Relaxed structures: SnGe

Films of SnGe with (0001) faces were cut to different thicknesses. Hydrogen caps every broken bond. Indices refer to the conventional cell of the ordered crystal (R-3m). On the cubic axes of the simpler crystal in which Ge and Sn aren't told apart, (0001) is of the type {111}. The in-plane lattice was held at the bulk's, and all atoms relaxed.

SnGe (R-3m), relaxed in PBE (VASP):
{"group": "R-3m", "cell": {"a": 4.395, "c": 21.537}, "sites": [["Ge", "6c", 0, 0, 0.442], ["Sn", "6c", 0, 0, 0.0669]]}

SnGe (R-3m), relaxed in LDA (CP2K):
{"group": "R-3m", "cell": {"a": 4.255, "c": 20.84}, "sites": [["Ge", "6c", 0, 0, 0.4418], ["Sn", "6c", 0, 0, 0.0666]]}

The (0001) surface of SnGe (R-3m), 7.2 Å film, hydrogen-capped, relaxed in PBE (VASP):
6
Lattice="4.3953 0 0 -2.1977 3.8065 0 0 0 20.7981" pbc="T T F"
H 0 0 6.572
Sn 0 0 8.313
Ge 2.198 1.269 9.16
Ge 2.198 1.269 11.638
Sn 0 2.538 12.485
H 0 2.538 14.226

The (0001) surface of SnGe (R-3m), 7.2 Å film, hydrogen-capped, relaxed in LDA (CP2K):
6
Lattice="4.2552 0 0 -2.1276 3.6852 0 0 0 20.7981" pbc="T T F"
H 0 0 6.667
Sn 0 0 8.364
Ge 2.128 1.228 9.195
Ge 2.128 1.228 11.603
Sn 0 2.457 12.434
H 0 2.457 14.131

The (0001) surface of SnGe (R-3m), 14.4 Å film, hydrogen-capped, relaxed in PBE (VASP):
10
Lattice="4.3953 0 0 -2.1977 3.8065 0 0 0 27.9767" pbc="T T F"
H 0 0 6.571
Sn 0 0 8.314
Ge 2.198 1.269 9.166
Ge 2.198 1.269 11.652
Sn 0 2.538 12.552
Sn 0 2.538 15.425
Ge 0 0 16.324
Ge 0 0 18.811
Sn 2.198 1.269 19.663
H 2.198 1.269 21.406

The (0001) surface of SnGe (R-3m), 14.4 Å film, hydrogen-capped, relaxed in LDA (CP2K):
10
Lattice="4.2552 0 0 -2.1276 3.6852 0 0 0 27.9767" pbc="T T F"
H 0 0 6.787
Sn 0 0 8.486
Ge 2.128 1.228 9.318
Ge 2.128 1.228 11.734
Sn 0 2.457 12.603
Sn 0 2.457 15.373
Ge 0 0 16.243
Ge 0 0 18.659
Sn 2.128 1.228 19.491
H 2.128 1.228 21.189

The (0001) surface of SnGe (R-3m), 21.5 Å film, hydrogen-capped, relaxed in PBE (VASP):
14
Lattice="4.3953 0 0 -2.1977 3.8065 0 0 0 35.1554" pbc="T T F"
H 0 0 6.578
Sn 0 0 8.321
Ge 2.198 1.269 9.172
Ge 2.198 1.269 11.659
Sn 0 2.538 12.555
Sn 0 2.538 15.431
Ge 0 0 16.33
Ge 0 0 18.825
Sn 2.198 1.269 19.725
Sn 2.198 1.269 22.6
Ge 0 2.538 23.496
Ge 0 2.538 25.983
Sn 0 0 26.834
H 0 0 28.577

The (0001) surface of SnGe (R-3m), 21.5 Å film, hydrogen-capped, relaxed in LDA (CP2K):
14
Lattice="4.2552 0 0 -2.1276 3.6852 0 0 0 35.1554" pbc="T T F"
H 0 0 6.906
Sn 0 0 8.605
Ge 2.128 1.228 9.437
Ge 2.128 1.228 11.853
Sn 0 2.457 12.722
Sn 0 2.457 15.495
Ge 0 0 16.366
Ge 0 0 18.79
Sn 2.128 1.228 19.66
Sn 2.128 1.228 22.433
Ge 0 2.457 23.302
Ge 0 2.457 25.719
Sn 0 0 26.551
H 0 0 28.249
